Relaxed structures: AlB2N3

In AlB2N3, every Al atom was replaced by Sc or In. Each began in the structure of AlB2N3, and the atoms and the lattice relaxed within its symmetry.

AlB2N3 (Fmm2), unstable to distortion according to a learned potential, relaxed in rev-vdW-DF2 (VASP):
{"group": "Fmm2", "cell": {"a": 2.679, "b": 6.761, "c": 14.339}, "sites": [["Al", "4a", 0, 0, 0.3319], ["B", "4a", 0, 0, 0.0072], ["B", "4a", 0, 0, 0.6573], ["N", "4a", 0, 0, 0.2062], ["N", "4a", 0, 0, 0.5566], ["N", "4a", 0, 0, 0.9074]]}

AlB2N3 (Fmm2), unstable to distortion according to a learned potential, relaxed in LDA (SIESTA):
{"group": "Fmm2", "cell": {"a": 2.668, "b": 6.391, "c": 14.243}, "sites": [["Al", "4a", 0, 0, 0.6681], ["B", "4a", 0, 0, 0.3422], ["B", "4a", 0, 0, 0.9927], ["N", "4a", 0, 0, 0.0932], ["N", "4a", 0, 0, 0.4436], ["N", "4a", 0, 0, 0.7935]]}

ScB2N3 (Fmm2), unstable to distortion according to a learned potential, relaxed in rev-vdW-DF2 (VASP):
{"group": "Fmm2", "cell": {"a": 2.68, "b": 6.783, "c": 15.542}, "sites": [["B", "4a", 0, 0, 0.3481], ["B", "4a", 0, 0, 0.9874], ["N", "4a", 0, 0, 0.0809], ["N", "4a", 0, 0, 0.4425], ["N", "4a", 0, 0, 0.8039], ["Sc", "4a", 0, 0, 0.6704]]}

ScB2N3 (Fmm2), unstable to distortion according to a learned potential, relaxed in LDA (SIESTA):
{"group": "Fmm2", "cell": {"a": 2.67, "b": 6.454, "c": 15.404}, "sites": [["B", "4a", 0, 0, 0.3476], ["B", "4a", 0, 0, 0.9875], ["N", "4a", 0, 0, 0.082], ["N", "4a", 0, 0, 0.4426], ["N", "4a", 0, 0, 0.8033], ["Sc", "4a", 0, 0, 0.6703]]}

InB2N3 (Fmm2), unstable to distortion according to a learned potential, relaxed in rev-vdW-DF2 (VASP):
{"group": "Fmm2", "cell": {"a": 2.725, "b": 6.985, "c": 15.467}, "sites": [["B", "4a", 0, 0, 0.0125], ["B", "4a", 0, 0, 0.6517], ["In", "4a", 0, 0, 0.3275], ["N", "4a", 0, 0, 0.1949], ["N", "4a", 0, 0, 0.5585], ["N", "4a", 0, 0, 0.9215]]}

InB2N3 (Fmm2), unstable to distortion according to a learned potential, relaxed in LDA (SIESTA):
{"group": "Fmm2", "cell": {"a": 2.719, "b": 6.693, "c": 15.341}, "sites": [["B", "4a", 0, 0, 0.3478], ["B", "4a", 0, 0, 0.9873], ["In", "4a", 0, 0, 0.6724], ["N", "4a", 0, 0, 0.0794], ["N", "4a", 0, 0, 0.4418], ["N", "4a", 0, 0, 0.8046]]}

ScB2N3 (Fmm2), held on the lattice of AlB2N3, relaxed in rev-vdW-DF2 (VASP):
{"group": "Fmm2", "cell": {"a": 2.679, "b": 6.761, "c": 14.339}, "sites": [["B", "4a", 0, 0, 0.3458], ["B", "4a", 0, 0, 0.9863], ["N", "4a", 0, 0, 0.0827], ["N", "4a", 0, 0, 0.4432], ["N", "4a", 0, 0, 0.8046], ["Sc", "4a", 0, 0, 0.6708]]}

ScB2N3 (Fmm2), held on the lattice of AlB2N3, relaxed in LDA (SIESTA):
{"group": "Fmm2", "cell": {"a": 2.668, "b": 6.39, "c": 14.243}, "sites": [["B", "4a", 0, 0, 0.0138], ["B", "4a", 0, 0, 0.6548], ["N", "4a", 0, 0, 0.1959], ["N", "4a", 0, 0, 0.5567], ["N", "4a", 0, 0, 0.9164], ["Sc", "4a", 0, 0, 0.3291]]}
